Relaxed structures: RbHS

Biaxial strain was applied to RbHS in the (001) plane. Positive strain is tensile. Indices refer to the conventional cell of the ordered crystal (Cmcm). The atoms and the rest of the lattice relaxed, so that the only stress is the imposed one.

RbHS (Cmcm), relaxed in LDA (VASP):
{"group": "Cmcm", "cell": {"a": 4.765, "b": 6.753, "c": 8.532}, "sites": [["H", "4c", 0, 0.069, 0.75], ["Rb", "4b", 0, 0.5, 0], ["S", "4c", 0, 0.1329, 0.25]]}

RbHS (Cmcm), relaxed in BEEF-vdW (VASP):
{"group": "Cmcm", "cell": {"a": 5.068, "b": 7.485, "c": 8.868}, "sites": [["H", "4c", 0, 0.0401, 0.75], ["Rb", "4b", 0, 0.5, 0], ["S", "4c", 0, 0.1395, 0.25]]}

RbHS (Cmcm), relaxed in r2SCAN+D3(BJ) (our DFT code):
{"group": "Cmcm", "cell": {"a": 4.927, "b": 7.048, "c": 8.667}, "sites": [["H", "4c", 0, 0.4427, 0.75], ["Rb", "4a", 0, 0, 0], ["S", "4c", 0, 0.3662, 0.25]]}

RbHS (Cmcm), -2% biaxial strain in the (001) plane, relaxed in r2SCAN (our DFT code):
{"group": "Cmcm", "cell": {"a": 4.863, "b": 7.062, "c": 8.84}, "sites": [["H", "4c", 0, 0.4453, 0.75], ["Rb", "4a", 0, 0, 0], ["S", "4c", 0, 0.3639, 0.25]]}

RbHS (Cmcm), -2% biaxial strain in the (001) plane, relaxed in PBEsol (our DFT code):
{"group": "Cmcm", "cell": {"a": 4.784, "b": 6.901, "c": 8.783}, "sites": [["H", "4c", 0, 0.4373, 0.75], ["Rb", "4a", 0, 0, 0], ["S", "4c", 0, 0.3652, 0.25]]}

RbHS (Cmcm), -2% biaxial strain in the (001) plane, relaxed in LDA (VASP):
{"group": "Cmcm", "cell": {"a": 4.671, "b": 6.617, "c": 8.666}, "sites": [["H", "4c", 0, 0.4248, 0.75], ["Rb", "4a", 0, 0, 0], ["S", "4c", 0, 0.3689, 0.25]]}

RbHS (Cmcm), -2% biaxial strain in the (001) plane, relaxed in BEEF-vdW (VASP):
{"group": "Cmcm", "cell": {"a": 4.967, "b": 7.338, "c": 8.972}, "sites": [["H", "4c", 0, 0.4551, 0.75], ["Rb", "4a", 0, 0, 0], ["S", "4c", 0, 0.3617, 0.25]]}

RbHS (Cmcm), -2% biaxial strain in the (001) plane, relaxed in r2SCAN+D3(BJ) (our DFT code):
{"group": "Cmcm", "cell": {"a": 4.828, "b": 6.909, "c": 8.795}, "sites": [["H", "4c", 0, 0.0628, 0.75], ["Rb", "4b", 0, 0.5, 0], ["S", "4c", 0, 0.1322, 0.25]]}

RbHS (Cmcm), -1% biaxial strain in the (001) plane, relaxed in r2SCAN (our DFT code):
{"group": "Cmcm", "cell": {"a": 4.913, "b": 7.134, "c": 8.779}, "sites": [["H", "4c", 0, 0.052, 0.75], ["Rb", "4b", 0, 0.5, 0], ["S", "4c", 0, 0.1368, 0.25]]}

RbHS (Cmcm), -1% biaxial strain in the (001) plane, relaxed in PBEsol (our DFT code):
{"group": "Cmcm", "cell": {"a": 4.833, "b": 6.971, "c": 8.723}, "sites": [["H", "4c", 0, 0.06, 0.75], ["Rb", "4b", 0, 0.5, 0], ["S", "4c", 0, 0.1355, 0.25]]}

RbHS (Cmcm), -1% biaxial strain in the (001) plane, relaxed in LDA (VASP):
{"group": "Cmcm", "cell": {"a": 4.718, "b": 6.685, "c": 8.599}, "sites": [["H", "4c", 0, 0.0721, 0.75], ["Rb", "4b", 0, 0.5, 0], ["S", "4c", 0, 0.132, 0.25]]}

RbHS (Cmcm), -1% biaxial strain in the (001) plane, relaxed in BEEF-vdW (VASP):
{"group": "Cmcm", "cell": {"a": 5.017, "b": 7.412, "c": 8.92}, "sites": [["H", "4c", 0, 0.4575, 0.75], ["Rb", "4a", 0, 0, 0], ["S", "4c", 0, 0.3612, 0.25]]}

RbHS (Cmcm), -1% biaxial strain in the (001) plane, relaxed in r2SCAN+D3(BJ) (our DFT code):
{"group": "Cmcm", "cell": {"a": 4.877, "b": 6.979, "c": 8.73}, "sites": [["H", "4c", 0, 0.06, 0.75], ["Rb", "4b", 0, 0.5, 0], ["S", "4c", 0, 0.1331, 0.25]]}

RbHS (Cmcm), +1% biaxial strain in the (001) plane, relaxed in r2SCAN (our DFT code):
{"group": "Cmcm", "cell": {"a": 5.012, "b": 7.278, "c": 8.658}, "sites": [["H", "4c", 0, 0.4532, 0.75], ["Rb", "4a", 0, 0, 0], ["S", "4c", 0, 0.3617, 0.25]]}

RbHS (Cmcm), +1% biaxial strain in the (001) plane, relaxed in PBEsol (our DFT code):
{"group": "Cmcm", "cell": {"a": 4.93, "b": 7.112, "c": 8.608}, "sites": [["H", "4c", 0, 0.0546, 0.75], ["Rb", "4b", 0, 0.5, 0], ["S", "4c", 0, 0.1369, 0.25]]}

RbHS (Cmcm), +1% biaxial strain in the (001) plane, relaxed in LDA (VASP):
{"group": "Cmcm", "cell": {"a": 4.814, "b": 6.82, "c": 8.464}, "sites": [["H", "4c", 0, 0.4339, 0.75], ["Rb", "4a", 0, 0, 0], ["S", "4c", 0, 0.3662, 0.25]]}

RbHS (Cmcm), +1% biaxial strain in the (001) plane, relaxed in BEEF-vdW (VASP):
{"group": "Cmcm", "cell": {"a": 5.119, "b": 7.562, "c": 8.816}, "sites": [["H", "4c", 0, 0.4623, 0.75], ["Rb", "4a", 0, 0, 0], ["S", "4c", 0, 0.3599, 0.25]]}

RbHS (Cmcm), +1% biaxial strain in the (001) plane, relaxed in r2SCAN+D3(BJ) (our DFT code):
{"group": "Cmcm", "cell": {"a": 4.976, "b": 7.12, "c": 8.603}, "sites": [["H", "4c", 0, 0.4456, 0.75], ["Rb", "4a", 0, 0, 0], ["S", "4c", 0, 0.3653, 0.25]]}

RbHS (Cmcm), +2% biaxial strain in the (001) plane, relaxed in r2SCAN (our DFT code):
{"group": "Cmcm", "cell": {"a": 5.062, "b": 7.35, "c": 8.599}, "sites": [["H", "4c", 0, 0.0442, 0.75], ["Rb", "4b", 0, 0.5, 0], ["S", "4c", 0, 0.1391, 0.25]]}

RbHS (Cmcm), +2% biaxial strain in the (001) plane, relaxed in PBEsol (our DFT code):
{"group": "Cmcm", "cell": {"a": 4.979, "b": 7.182, "c": 8.551}, "sites": [["H", "4c", 0, 0.4481, 0.75], ["Rb", "4a", 0, 0, 0], ["S", "4c", 0, 0.3624, 0.25]]}

RbHS (Cmcm), +2% biaxial strain in the (001) plane, relaxed in LDA (VASP):
{"group": "Cmcm", "cell": {"a": 4.861, "b": 6.887, "c": 8.396}, "sites": [["H", "4c", 0, 0.4367, 0.75], ["Rb", "4a", 0, 0, 0], ["S", "4c", 0, 0.3655, 0.25]]}

RbHS (Cmcm), +2% biaxial strain in the (001) plane, relaxed in BEEF-vdW (VASP):
{"group": "Cmcm", "cell": {"a": 5.169, "b": 7.637, "c": 8.766}, "sites": [["H", "4c", 0, 0.4647, 0.75], ["Rb", "4a", 0, 0, 0], ["S", "4c", 0, 0.3593, 0.25]]}

RbHS (Cmcm), +2% biaxial strain in the (001) plane, relaxed in r2SCAN+D3(BJ) (our DFT code):
{"group": "Cmcm", "cell": {"a": 5.025, "b": 7.191, "c": 8.54}, "sites": [["H", "4c", 0, 0.4483, 0.75], ["Rb", "4a", 0, 0, 0], ["S", "4c", 0, 0.3644, 0.25]]}

RbHS (Cmcm), +2% biaxial strain in the (001) plane, other dimensions held, relaxed in r2SCAN (our DFT code):
{"group": "Cmcm", "cell": {"a": 5.062, "b": 7.35, "c": 8.718}, "sites": [["H", "4c", 0, 0.0439, 0.75], ["Rb", "4b", 0, 0.5, 0], ["S", "4c", 0, 0.1393, 0.25]]}

RbHS (Cmcm), +2% biaxial strain in the (001) plane, other dimensions held, relaxed in PBEsol (our DFT code):
{"group": "Cmcm", "cell": {"a": 4.979, "b": 7.182, "c": 8.665}, "sites": [["H", "4c", 0, 0.4484, 0.75], ["Rb", "4a", 0, 0, 0], ["S", "4c", 0, 0.3621, 0.25]]}

RbHS (Cmcm), +2% biaxial strain in the (001) plane, other dimensions held, relaxed in LDA (VASP):
{"group": "Cmcm", "cell": {"a": 4.861, "b": 6.887, "c": 8.533}, "sites": [["H", "4c", 0, 0.4372, 0.75], ["Rb", "4a", 0, 0, 0], ["S", "4c", 0, 0.3649, 0.25]]}

RbHS (Cmcm), +2% biaxial strain in the (001) plane, other dimensions held, relaxed in BEEF-vdW (VASP):
{"group": "Cmcm", "cell": {"a": 5.169, "b": 7.637, "c": 8.867}, "sites": [["H", "4c", 0, 0.4648, 0.75], ["Rb", "4a", 0, 0, 0], ["S", "4c", 0, 0.3591, 0.25]]}

RbHS (Cmcm), +2% biaxial strain in the (001) plane, other dimensions held, relaxed in r2SCAN+D3(BJ) (our DFT code):
{"group": "Cmcm", "cell": {"a": 5.025, "b": 7.191, "c": 8.666}, "sites": [["H", "4c", 0, 0.4486, 0.75], ["Rb", "4a", 0, 0, 0], ["S", "4c", 0, 0.3641, 0.25]]}
